Relaxed structures: HfPdSi

Films of HfPdSi were cut with (001) or (010) faces. Each has the bulk's composition, and bare surfaces. The in-plane lattice was held at the bulk's, and all atoms relaxed.

HfPdSi (Pnma), relaxed in PBEsol (Quantum ESPRESSO):
{"group": "Pnma", "cell": {"a": 6.54, "b": 3.864, "c": 7.532}, "sites": [["Hf", "4c", 0.027, 0.25, 0.8206], ["Pd", "4c", 0.1429, 0.25, 0.4381], ["Si", "4c", 0.2405, 0.75, 0.6239]]}

The (001) surface of HfPdSi (Pnma), 11.3 Å film, relaxed in PBEsol (Quantum ESPRESSO):
18
Lattice="6.5397 0 0 0 3.8637 0 0 0 23.2122" pbc="T T F"
Hf 3.131 2.898 6.654
Si 5.022 0.966 6.819
Pd 0.974 0.966 7.403
Pd 5.582 2.898 8.293
Si 1.509 2.898 8.79
Hf 3.459 0.966 9.189
Hf 0.155 0.966 10.275
Si 4.841 2.898 10.667
Pd 2.34 2.898 11.128
Pd 4.199 0.966 12.085
Si 1.698 0.966 12.545
Hf 6.385 2.898 12.937
Hf 3.081 2.898 14.023
Si 5.031 0.966 14.422
Pd 0.958 0.966 14.919
Pd 5.566 2.898 15.809
Si 1.518 2.898 16.393
Hf 3.408 0.966 16.558

The (010) surface of HfPdSi (Pnma), 7.7 Å film, relaxed in PBEsol (Quantum ESPRESSO):
24
Lattice="7.5321 0 0 0 6.5397 0 0 0 18.7793" pbc="T T F"
Si 4.725 1.554 6.367
Si 6.573 4.824 6.367
Pd 7.1 2.362 6.571
Pd 4.198 5.632 6.571
Hf 2.522 3.043 6.654
Hf 1.244 6.313 6.654
Hf 6.169 0.159 8.351
Si 0.912 1.733 8.444
Hf 5.129 3.428 8.351
Si 2.854 5.003 8.444
Pd 3.275 0.99 8.463
Pd 0.491 4.26 8.463
Si 4.678 1.536 10.335
Pd 7.041 2.28 10.316
Si 6.62 4.806 10.335
Pd 4.257 5.55 10.316
Hf 2.403 3.111 10.428
Hf 1.363 6.381 10.428
Hf 6.288 0.227 12.125
Hf 5.01 3.496 12.125
Pd 3.334 0.908 12.208
Pd 0.432 4.178 12.208
Si 0.959 1.716 12.412
Si 2.807 4.985 12.412
